Relaxed structures: ScInN2

In ScInN2, one N atom in 12 (site 3 of 4) was replaced by C, O or S. All runs used one cell of 24 atoms, in which the atoms and the lattice relaxed.

C substituting for N (site 3 of 4) in ScInN2 (P2/m), 1 in 12, spin-polarized, relaxed in r2SCAN (VASP):
{"group": "C2/m", "cell": {"a": 11.235, "b": 6.505, "c": 9.691, "beta": 124.17}, "sites": [["C", "2d", 0, 0.5, 0.5], ["In", "4i", 0.2495, 0.5, 0.9996], ["In", "8j", 0.0002, 0.2508, 0.3318], ["N", "2c", 0, 0, 0.5], ["N", "4f", 0.25, 0.25, 0.5], ["N", "4i", 0.0019, 0, 0.1642], ["N", "4i", 0.0049, 0.5, 0.162], ["N", "8j", 0.244, 0.2511, 0.1674], ["Sc", "4g", 0, 0.2516, 0], ["Sc", "4i", 0.2475, 0, 0.3303], ["Sc", "4i", 0.2498, 0, 0.667]]}

C substituting for N (site 3 of 4) in ScInN2 (P2/m), 1 in 12, spin-polarized, relaxed in PBEsol (Quantum ESPRESSO) (doubtful):
{"group": "C2/m", "cell": {"a": 11.142, "b": 6.459, "c": 9.605, "beta": 123.94}, "sites": [["C", "2d", 0, 0.5, 0.5], ["In", "4i", 0.2494, 0.5, 0.9995], ["In", "8j", 0.0006, 0.2512, 0.3324], ["N", "2c", 0, 0, 0.5], ["N", "4f", 0.25, 0.25, 0.5], ["N", "4i", 0.0023, 0, 0.1641], ["N", "4i", 0.0056, 0.5, 0.1616], ["N", "8j", 0.2431, 0.251, 0.1676], ["Sc", "4g", 0, 0.2516, 0], ["Sc", "4i", 0.2474, 0, 0.3305], ["Sc", "4i", 0.2497, 0, 0.6673]]}

O substituting for N (site 3 of 4) in ScInN2 (P2/m), 1 in 12, relaxed in r2SCAN (VASP):
{"group": "C2/m", "cell": {"a": 11.186, "b": 6.523, "c": 9.734, "beta": 124.9}, "sites": [["In", "4i", 0.2499, 0, 0.999], ["In", "8j", 0.1716, 0.2545, 0.6714], ["N", "2d", 0, 0.5, 0.5], ["N", "4f", 0.25, 0.25, 0.5], ["N", "4i", 0.1572, 0, 0.163], ["N", "4i", 0.1615, 0.5, 0.1653], ["N", "8j", 0.0786, 0.2485, 0.8295], ["O", "2c", 0, 0, 0.5], ["Sc", "4g", 0, 0.2511, 0], ["Sc", "4i", 0.0861, 0, 0.3315], ["Sc", "4i", 0.0861, 0.5, 0.3373]]}

O substituting for N (site 3 of 4) in ScInN2 (P2/m), 1 in 12, relaxed in PBEsol (Quantum ESPRESSO):
{"group": "C2/m", "cell": {"a": 11.1, "b": 6.478, "c": 9.673, "beta": 124.96}, "sites": [["In", "4i", 0.25, 0, 0.9991], ["In", "8j", 0.1718, 0.2545, 0.6715], ["N", "2d", 0, 0.5, 0.5], ["N", "4f", 0.25, 0.25, 0.5], ["N", "4i", 0.1563, 0, 0.1626], ["N", "4i", 0.1605, 0.5, 0.1651], ["N", "8j", 0.0775, 0.2484, 0.8289], ["O", "2c", 0, 0, 0.5], ["Sc", "4g", 0, 0.2512, 0], ["Sc", "4i", 0.0862, 0.5, 0.3374], ["Sc", "4i", 0.0863, 0, 0.3314]]}

S substituting for N (site 3 of 4) in ScInN2 (P2/m), 1 in 12, relaxed in r2SCAN (VASP):
{"group": "C2/m", "cell": {"a": 11.425, "b": 6.603, "c": 9.858, "beta": 124.93}, "sites": [["In", "4i", 0.2446, 0.5, 0.9934], ["In", "8j", 0.0008, 0.2346, 0.6801], ["N", "2c", 0, 0, 0.5], ["N", "4f", 0.25, 0.25, 0.5], ["N", "4i", 0.0014, 0, 0.1569], ["N", "4i", 0.0053, 0.5, 0.1636], ["N", "8j", 0.2455, 0.2507, 0.167], ["S", "2d", 0, 0.5, 0.5], ["Sc", "4g", 0, 0.2594, 0], ["Sc", "4i", 0.2313, 0, 0.3199], ["Sc", "4i", 0.2458, 0, 0.6596]]}

S substituting for N (site 3 of 4) in ScInN2 (P2/m), 1 in 12, relaxed in PBEsol (Quantum ESPRESSO):
{"group": "C2/m", "cell": {"a": 11.34, "b": 6.554, "c": 9.775, "beta": 124.83}, "sites": [["In", "4i", 0.2445, 0.5, 0.9932], ["In", "8j", 0.0005, 0.2345, 0.6804], ["N", "2c", 0, 0, 0.5], ["N", "4f", 0.25, 0.25, 0.5], ["N", "4i", 0.0016, 0, 0.1558], ["N", "4i", 0.0059, 0.5, 0.1634], ["N", "8j", 0.2449, 0.2508, 0.1676], ["S", "2d", 0, 0.5, 0.5], ["Sc", "4g", 0, 0.2595, 0], ["Sc", "4i", 0.231, 0, 0.32], ["Sc", "4i", 0.2455, 0, 0.6594]]}
